Relaxed structures: Ti2NiZn5

Films of Ti2NiZn5 with (100) faces were cut to different thicknesses. Each has the bulk's composition, and bare surfaces. Indices refer to the conventional cell of the ordered crystal (I4/mmm). On the tetragonal axes of the simpler crystal in which Ni and Zn aren't told apart, (100) is of the type {110}. The in-plane lattice was held at the bulk's, and all atoms relaxed.

Ti2NiZn5 (I4/mmm), relaxed in PBEsol:
{"group": "I4/mmm", "cell": {"a": 3.826, "c": 14.881}, "sites": [["Ni", "2a", 0, 0, 0], ["Ti", "4e", 0, 0, 0.2436], ["Zn", "2b", 0, 0, 0.5], ["Zn", "8g", 0, 0.5, 0.1158]]}

The (100) surface of Ti2NiZn5 (I4/mmm), 3.8 Å film, spin-polarized, relaxed in PBEsol:
16
Lattice="14.881 0 0 0 3.8259 0 0 0 14.913" pbc="T T F"
Zn 0 1.913 6.131
Zn 1.88 0 6.274
Zn 13.001 0 6.274
Ti 3.88 1.913 6.571
Ti 11.001 1.913 6.571
Zn 5.87 0 6.758
Zn 9.011 0 6.758
Ni 7.44 1.913 7.106
Ni 0 0 7.807
Zn 1.57 1.913 8.155
Zn 13.311 1.913 8.155
Ti 3.561 0 8.342
Ti 11.32 0 8.342
Zn 5.561 1.913 8.639
Zn 9.32 1.913 8.639
Zn 7.44 0 8.782

The (100) surface of Ti2NiZn5 (I4/mmm), 3.8 Å film, spin-polarized, relaxed in r2SCAN:
16
Lattice="14.8629 0 0 0 3.8621 0 0 0 14.913" pbc="T T F"
Zn 0 1.931 6.068
Zn 1.88 0 6.216
Zn 12.983 0 6.216
Ti 3.897 1.931 6.573
Ti 10.966 1.931 6.573
Zn 5.91 0 6.781
Zn 8.953 0 6.781
Ni 7.431 1.931 7.187
Ni 0 0 7.726
Zn 1.521 1.931 8.132
Zn 13.341 1.931 8.132
Ti 3.535 0 8.34
Ti 11.328 0 8.34
Zn 5.552 1.931 8.697
Zn 9.311 1.931 8.697
Zn 7.431 0 8.845

The (100) surface of Ti2NiZn5 (I4/mmm), 5.7 Å film, relaxed in PBEsol:
24
Lattice="14.881 0 0 0 3.8259 0 0 0 16.826" pbc="T T F"
Zn 0 1.913 6.415
Zn 1.695 0 6.459
Zn 5.739 0 6.52
Zn 9.142 0 6.52
Zn 13.186 0 6.459
Ti 3.706 1.913 6.548
Ti 11.175 1.913 6.548
Ni 7.44 1.913 6.847
Ni 0 0 8.413
Ti 3.502 0 8.413
Zn 7.44 0 8.413
Ti 11.379 0 8.413
Zn 1.619 1.913 8.413
Zn 5.566 1.913 8.413
Zn 9.315 1.913 8.413
Zn 13.262 1.913 8.413
Ni 7.44 1.913 9.979
Zn 5.739 0 10.306
Zn 9.142 0 10.306
Ti 3.706 1.913 10.278
Ti 11.175 1.913 10.278
Zn 1.695 0 10.367
Zn 13.186 0 10.367
Zn 0 1.913 10.411

The (100) surface of Ti2NiZn5 (I4/mmm), 5.7 Å film, relaxed in r2SCAN:
24
Lattice="14.8629 0 0 0 3.8621 0 0 0 16.826" pbc="T T F"
Zn 1.663 0 6.439
Zn 13.2 0 6.439
Zn 0 1.931 6.37
Zn 5.724 0 6.529
Zn 9.139 0 6.529
Ti 3.67 1.931 6.528
Ti 11.193 1.931 6.528
Ni 7.431 1.931 6.862
Ni 0 0 8.413
Ti 3.461 0 8.413
Zn 7.431 0 8.413
Ti 11.402 0 8.413
Zn 1.582 1.931 8.413
Zn 5.54 1.931 8.413
Zn 9.323 1.931 8.413
Zn 13.281 1.931 8.413
Ni 7.431 1.931 9.964
Zn 5.724 0 10.297
Zn 9.139 0 10.297
Ti 3.67 1.931 10.298
Ti 11.193 1.931 10.298
Zn 1.663 0 10.387
Zn 13.2 0 10.387
Zn 0 1.931 10.456

The (100) surface of Ti2NiZn5 (I4/mmm), 7.7 Å film, spin-polarized, relaxed in PBEsol:
32
Lattice="14.881 0 0 0 3.8259 0 0 0 18.7391" pbc="T T F"
Zn 1.784 0 6.486
Zn 5.899 0 6.535
Zn 8.982 0 6.535
Zn 13.097 0 6.486
Zn 0 1.913 6.519
Ti 3.887 1.913 6.454
Ti 10.994 1.913 6.454
Ni 7.44 1.913 6.888
Ti 3.71 0 8.341
Ti 11.171 0 8.341
Zn 1.802 1.913 8.324
Zn 13.079 1.913 8.324
Ni 0 0 8.364
Zn 5.671 1.913 8.531
Zn 9.21 1.913 8.531
Zn 7.44 0 8.622
Zn 0 1.913 10.117
Zn 1.769 0 10.208
Zn 13.112 0 10.208
Zn 5.638 0 10.415
Zn 9.243 0 10.415
Ti 3.731 1.913 10.398
Ni 7.44 1.913 10.376
Ti 11.15 1.913 10.398
Ni 0 0 11.851
Zn 7.44 0 12.22
Zn 1.542 1.913 12.205
Zn 13.339 1.913 12.205
Ti 3.553 0 12.285
Ti 11.328 0 12.285
Zn 5.656 1.913 12.253
Zn 9.225 1.913 12.253

The (100) surface of Ti2NiZn5 (I4/mmm), 7.7 Å film, spin-polarized, relaxed in r2SCAN (doubtful):
32
Lattice="14.8629 0 0 0 3.8621 0 0 0 18.7391" pbc="T T F"
Zn 1.749 0 6.441
Zn 13.114 0 6.441
Ti 3.899 1.931 6.404
Ti 10.964 1.931 6.404
Zn 5.95 0 6.492
Zn 8.913 0 6.492
Zn 0 1.931 6.491
Ni 7.431 1.931 6.895
Ni 0 0 8.336
Ti 3.714 0 8.271
Ti 11.148 0 8.271
Zn 1.799 1.931 8.303
Zn 13.064 1.931 8.303
Zn 5.672 1.931 8.55
Zn 9.191 1.931 8.55
Zn 7.431 0 8.64
Zn 0 1.931 10.099
Zn 1.76 0 10.189
Zn 13.103 0 10.189
Zn 5.633 0 10.436
Zn 9.23 0 10.436
Ni 7.431 1.931 10.403
Ti 3.717 1.931 10.469
Ti 11.146 1.931 10.469
Ni 0 0 11.844
Zn 7.431 0 12.248
Zn 1.482 1.931 12.247
Zn 13.381 1.931 12.247
Ti 3.532 0 12.335
Ti 11.331 0 12.335
Zn 5.682 1.931 12.298
Zn 9.181 1.931 12.298

The (100) surface of Ti2NiZn5 (I4/mmm), 9.6 Å film, spin-polarized, relaxed in PBEsol:
40
Lattice="14.881 0 0 0 3.8259 0 0 0 20.6521" pbc="T T F"
Zn 1.695 0 6.484
Zn 5.838 0 6.519
Zn 9.043 0 6.519
Zn 13.186 0 6.484
Zn 0 1.913 6.467
Ti 3.784 1.913 6.477
Ti 11.097 1.913 6.477
Ni 7.44 1.913 6.832
Ti 3.612 0 8.323
Ti 11.269 0 8.323
Zn 1.703 1.913 8.376
Zn 13.178 1.913 8.376
Ni 0 0 8.496
Zn 7.44 0 8.549
Zn 5.646 1.913 8.458
Zn 9.235 1.913 8.458
Zn 1.738 0 10.326
Zn 5.62 0 10.326
Zn 9.261 0 10.326
Zn 13.143 0 10.326
Zn 0 1.913 10.326
Ti 3.72 1.913 10.326
Ni 7.44 1.913 10.326
Ti 11.161 1.913 10.326
Zn 7.44 0 12.103
Ni 0 0 12.156
Zn 5.646 1.913 12.194
Zn 9.235 1.913 12.194
Ti 3.612 0 12.329
Ti 11.269 0 12.329
Zn 1.703 1.913 12.276
Zn 13.178 1.913 12.276
Ni 7.44 1.913 13.82
Zn 5.838 0 14.133
Zn 9.043 0 14.133
Zn 1.695 0 14.168
Zn 13.186 0 14.168
Zn 0 1.913 14.185
Ti 3.784 1.913 14.175
Ti 11.097 1.913 14.175

The (100) surface of Ti2NiZn5 (I4/mmm), 9.6 Å film, spin-polarized, relaxed in r2SCAN (doubtful):
40
Lattice="14.8629 0 0 0 3.8621 0 0 0 20.6521" pbc="T T F"
Zn 1.649 0 6.443
Zn 13.214 0 6.443
Zn 0 1.931 6.395
Ti 3.774 1.931 6.403
Ti 11.089 1.931 6.403
Zn 5.864 0 6.48
Zn 8.999 0 6.48
Ni 7.431 1.931 6.817
Ti 3.591 0 8.282
Ti 11.272 0 8.282
Zn 1.675 1.931 8.342
Zn 13.188 1.931 8.342
Zn 5.637 1.931 8.441
Zn 9.226 1.931 8.441
Ni 0 0 8.479
Zn 7.431 0 8.546
Zn 1.714 0 10.326
Zn 5.61 0 10.326
Zn 9.252 0 10.326
Zn 13.149 0 10.326
Zn 0 1.931 10.326
Ti 3.707 1.931 10.326
Ni 7.431 1.931 10.326
Ti 11.155 1.931 10.326
Zn 7.431 0 12.107
Ni 0 0 12.173
Zn 5.637 1.931 12.211
Zn 9.226 1.931 12.211
Zn 1.675 1.931 12.31
Zn 13.188 1.931 12.31
Ti 3.591 0 12.37
Ti 11.272 0 12.37
Ni 7.431 1.931 13.836
Zn 1.649 0 14.209
Zn 5.864 0 14.172
Zn 8.999 0 14.172
Zn 13.214 0 14.209
Ti 3.774 1.931 14.249
Ti 11.089 1.931 14.249
Zn 0 1.931 14.257
